Relaxed structures: SnSi3Ge4

One point defect at a time was put into SnSi3Ge4: Si vacancy; Ge vacancy; Sn-on-Ge antisite. The perfect cell has 32 atoms. Its lattice was held, and the atoms relaxed.

A neutral Si vacancy in SnSi3Ge4 (P-43m), 32-atom cell, relaxed in LDA (GPAW):
{"group": "I-42m", "cell": {"a": 11.281, "c": 11.281}, "sites": [["Ge", "8i", 0.0908, 0.0908, 0.6435], ["Ge", "8i", 0.1304, 0.1304, 0.1198], ["Ge", "16j", 0.1159, 0.3746, 0.3698], ["Si", "2a", 0, 0, 0], ["Si", "4c", 0, 0.5, 0], ["Si", "16j", 0, 0.2484, 0.2412], ["Sn", "8i", 0.2261, 0.2261, 0.5031]]}

A neutral Ge vacancy in SnSi3Ge4 (P-43m), 32-atom cell, relaxed in LDA (GPAW):
{"group": "R3m", "cell": {"a": 15.954, "c": 9.77}, "sites": [["Ge", "9b", 0.0025, 0.5013, 0.2588], ["Ge", "9b", 0.0773, 0.1545, 0.9261], ["Ge", "9b", 0.1559, 0.0779, 0.566], ["Ge", "18c", 0.0859, 0.4098, 0.9063], ["Si", "9b", 0.0806, 0.1612, 0.6694], ["Si", "9b", 0.1649, 0.0824, 0.3128], ["Si", "18c", 0.0869, 0.4194, 0.6618], ["Sn", "3a", 0, 0, 0.1515], ["Sn", "9b", 0.1671, 0.3341, 0.3263]]}

A neutral Sn-on-Ge antisite in SnSi3Ge4 (P-43m), 32-atom cell, relaxed in LDA (GPAW):
{"group": "R3m", "cell": {"a": 15.954, "c": 9.77}, "sites": [["Ge", "9b", 0.0001, 0.5, 0.261], ["Ge", "9b", 0.0878, 0.1756, 0.911], ["Ge", "9b", 0.1608, 0.0804, 0.5821], ["Ge", "18c", 0.085, 0.4107, 0.913], ["Si", "9b", 0.0837, 0.1674, 0.6658], ["Si", "9b", 0.1753, 0.0877, 0.3373], ["Si", "18c", 0.0844, 0.4165, 0.6667], ["Sn", "3a", 0, 0, 0.2603], ["Sn", "3a", 0, 0, 0.9866], ["Sn", "9b", 0.0012, 0.5006, 0.0011]]}
